Computed properties of BaSr5In2Ga2Sn4 (C2)

BaSr5In2Ga2Sn4 was derived from Ba3InGaSn2 (Imm2) by replacing 83.3% of the Ba by Sr in an ordered pattern.

How was it computed?
Structure relaxed by r2SCAN in the program VASP. Relaxed separately: PBEsol (GPAW) and the machine-learned potential MACE-MPA-0.

Computing times, on virtual CPUs of a shared Intel Xeon server
Method | k-points | One run
r2SCAN (VASP) | 4×4×4 | not given
r2SCAN (GPAW) | 4×4×4 | 10 min on 8 CPUs
PBEsol (GPAW) | 4×4×4 | 3.8 min on 8 CPUs
MS0 (VASP) | 4×4×4 | not given
MACE-MPA-0 | n/a | under 1 s on 1 CPU
One run is the wall time to compute the 14-atom cell from scratch, at fixed geometry with those k-points, plus any analysis of its bands, orbitals and charges, which differs between methods.

The density of states is a broadened average over interpolated bands, and can be 20% or more from the value at the Fermi level itself.

Where are the atoms?
The crystal is monoclinic, C2 (No. 5), with a = 6.790 Å, b = 20.340 Å, c = 6.789 Å, β = 95.1°. Its sites are Ga 4c (0.266, 0.6148, 0.231); In 4c (0.232, 0.7412, 0.263); Sn 2a (0, 0.5410, 0), 2b (0, 0.0427, 1/2), 2a (0, 0.8271, 0), 2b (0, 0.3227, 1/2); Sr 2a (0, 0.0005, 0), 2b (0, 0.8640, 1/2), 2a (0, 0.3618, 0), 4c (0.245, 0.1776, 0.247); Ba 2b (0, 0.4977, 1/2).

What does the calculation predict?
Property | Method and value
Formation energy (eV/atom) | r2SCAN gives −0.699, PBEsol gives −0.607, MACE-MPA-0 gives −0.566
Volume per atom (Å³) | r2SCAN gives 33.36, PBEsol gives 32.16, MACE-MPA-0 gives 33.38
Density of states within 0.4 eV of E_F (states/eV per atom) | r2SCAN gives 0.30, PBEsol gives 0.37

It has no band gap in r2SCAN.

What is known of its stability?
At 0 K, MACE-MPA-0 finds a vibration that is very soft or unstable. Its r2SCAN energy of mixing from Ba3InGaSn2 and Sr3InGaSn2 in the Imm2 structure is +9 meV/atom.